Relaxed structures: TaW2C3

One point defect at a time was put into TaW2C3: C vacancy (next to 6 W); W vacancy; Ta-on-W antisite. The perfect cell has 24 atoms. Its lattice was held, and the atoms relaxed.

TaW2C3 (P-6m2), relaxed in r2SCAN (VASP):
{"group": "P-6m2", "cell": {"a": 2.955, "c": 8.564}, "sites": [["C", "1f", "2/3", "1/3", 0.5], ["C", "2i", "2/3", "1/3", 0.1749], ["Ta", "1a", 0, 0, 0], ["W", "2g", 0, 0, 0.3346]]}

A neutral C vacancy (next to 6 W) in TaW2C3 (P-6m2), 24-atom cell, relaxed in r2SCAN (VASP):
{"group": "P-6m2", "cell": {"a": 5.909, "c": 8.564}, "sites": [["C", "2g", 0, 0, 0.1807], ["C", "3k", 0.0024, 0.5012, 0.5], ["C", "6n", 0.0037, 0.5018, 0.1754], ["Ta", "1e", "2/3", "1/3", 0], ["Ta", "3j", 0.1661, 0.3323, 0], ["W", "2i", "2/3", "1/3", 0.3356], ["W", "6n", 0.1685, 0.337, 0.3324]]}

A neutral C vacancy (next to 6 W) in TaW2C3 (P-6m2), 24-atom cell, relaxed in PBEsol (VASP):
{"group": "P-6m2", "cell": {"a": 5.874, "c": 8.536}, "sites": [["C", "2g", 0, 0, 0.1792], ["C", "3k", 0.0025, 0.5013, 0.5], ["C", "6n", 0.0037, 0.5019, 0.1751], ["Ta", "1e", "2/3", "1/3", 0], ["Ta", "3j", 0.1661, 0.3322, 0], ["W", "2i", "2/3", "1/3", 0.3354], ["W", "6n", 0.1679, 0.3357, 0.3326]]}

A neutral W vacancy in TaW2C3 (P-6m2), 24-atom cell, relaxed in r2SCAN (VASP):
{"group": "P3m1", "cell": {"a": 5.909, "c": 8.564}, "sites": [["C", "1b", "1/3", "2/3", 0.1741], ["C", "1b", "1/3", "2/3", 0.5076], ["C", "1b", "1/3", "2/3", 0.8194], ["C", "3d", 0.3304, 0.1652, 0.1752], ["C", "3d", 0.3516, 0.1758, 0.4931], ["C", "3d", 0.357, 0.1785, 0.8296], ["Ta", "1a", 0, 0, 0.9905], ["Ta", "3d", 0.0032, 0.5016, 0], ["W", "1a", 0, 0, 0.3432], ["W", "3d", 0.0019, 0.5009, 0.3356], ["W", "3d", 0.5084, 0.0168, 0.6665]]}

A neutral W vacancy in TaW2C3 (P-6m2), 24-atom cell, relaxed in PBEsol (VASP):
{"group": "P3m1", "cell": {"a": 5.874, "c": 8.536}, "sites": [["C", "1b", "1/3", "2/3", 0.174], ["C", "1b", "1/3", "2/3", 0.5064], ["C", "1b", "1/3", "2/3", 0.82], ["C", "3d", 0.33, 0.165, 0.1748], ["C", "3d", 0.3511, 0.1755, 0.4938], ["C", "3d", 0.3571, 0.1785, 0.8295], ["Ta", "1a", 0, 0, 0.9912], ["Ta", "3d", 0.0029, 0.5015, 0], ["W", "1a", 0, 0, 0.343], ["W", "3d", 0.0014, 0.5007, 0.3355], ["W", "3d", 0.5073, 0.0146, 0.6663]]}

A neutral Ta-on-W antisite in TaW2C3 (P-6m2), 24-atom cell, relaxed in r2SCAN (VASP):
{"group": "P3m1", "cell": {"a": 5.909, "c": 8.564}, "sites": [["C", "1b", "1/3", "2/3", 0.1747], ["C", "1b", "1/3", "2/3", 0.5011], ["C", "1b", "1/3", "2/3", 0.8236], ["C", "3d", 0.335, 0.1675, 0.1747], ["C", "3d", 0.3362, 0.1681, 0.4966], ["C", "3d", 0.3369, 0.1684, 0.8287], ["Ta", "1a", 0, 0, 0.0008], ["Ta", "1a", 0, 0, 0.6666], ["Ta", "3d", 0.5003, 0.0005, 0.9998], ["W", "1a", 0, 0, 0.3344], ["W", "3d", 0.5, 0.0001, 0.6657], ["W", "3d", 0.5003, 0.0007, 0.3341]]}

A neutral Ta-on-W antisite in TaW2C3 (P-6m2), 24-atom cell, relaxed in PBEsol (VASP):
{"group": "P3m1", "cell": {"a": 5.874, "c": 8.536}, "sites": [["C", "1b", "1/3", "2/3", 0.1745], ["C", "1b", "1/3", "2/3", 0.5009], ["C", "1b", "1/3", "2/3", 0.824], ["C", "3d", 0.3348, 0.1674, 0.1745], ["C", "3d", 0.3364, 0.1682, 0.4968], ["C", "3d", 0.3371, 0.1686, 0.8286], ["Ta", "1a", 0, 0, 0.0007], ["Ta", "1a", 0, 0, 0.6665], ["Ta", "3d", 0.5002, 0.0004, 0.9998], ["W", "1a", 0, 0, 0.3344], ["W", "3d", 0.5001, 0.0002, 0.6657], ["W", "3d", 0.5003, 0.0006, 0.3342]]}
